Relaxed structures: SnPtS2Se2

In SnPtS2Se2, a fraction x of the Se atoms was replaced by Te. Every composition used one cell of 24 atoms with 8 of these sites, and the atoms and the lattice relaxed.

SnPtS2Se2 (P3m1), relaxed in PBE+D3(BJ) (VASP):
{"group": "P3m1", "cell": {"a": 3.71, "c": 10.718}, "sites": [["Pt", "1c", "2/3", "1/3", 0.9969], ["S", "1a", 0, 0, 0.3561], ["S", "1a", 0, 0, 0.8885], ["Se", "1b", "1/3", "2/3", 0.1173], ["Se", "1b", "1/3", "2/3", 0.6462], ["Sn", "1c", "2/3", "1/3", 0.4949]]}

SnPtS2TeSe (Pm), relaxed in PBE+D3(BJ) (VASP):
{"group": "Pm", "cell": {"a": 6.572, "b": 3.804, "c": 10.671, "beta": 90.08}, "sites": [["Pt", "1a", 0.3284, 0, 0.9975], ["Pt", "1b", 0.8357, 0.5, 0.998], ["S", "1a", 0.6636, 0, 0.8952], ["S", "1a", 0.6676, 0, 0.3497], ["S", "1b", 0.168, 0.5, 0.3503], ["S", "1b", 0.1683, 0.5, 0.8851], ["Se", "1a", 0.0001, 0, 0.1137], ["Se", "1b", 0.5037, 0.5, 0.6376], ["Sn", "1a", 0.3353, 0, 0.4906], ["Sn", "1b", 0.833, 0.5, 0.4883], ["Te", "1a", 0.998, 0, 0.6624], ["Te", "1b", 0.4982, 0.5, 0.1315]]}

SnPtS2Te2 (P3m1), relaxed in PBE+D3(BJ) (VASP):
{"group": "P3m1", "cell": {"a": 3.9, "c": 10.441}, "sites": [["Pt", "1c", "2/3", "1/3", 0.9974], ["S", "1a", 0, 0, 0.3411], ["S", "1a", 0, 0, 0.89], ["Sn", "1c", "2/3", "1/3", 0.4847], ["Te", "1b", "1/3", "2/3", 0.1287], ["Te", "1b", "1/3", "2/3", 0.6582]]}
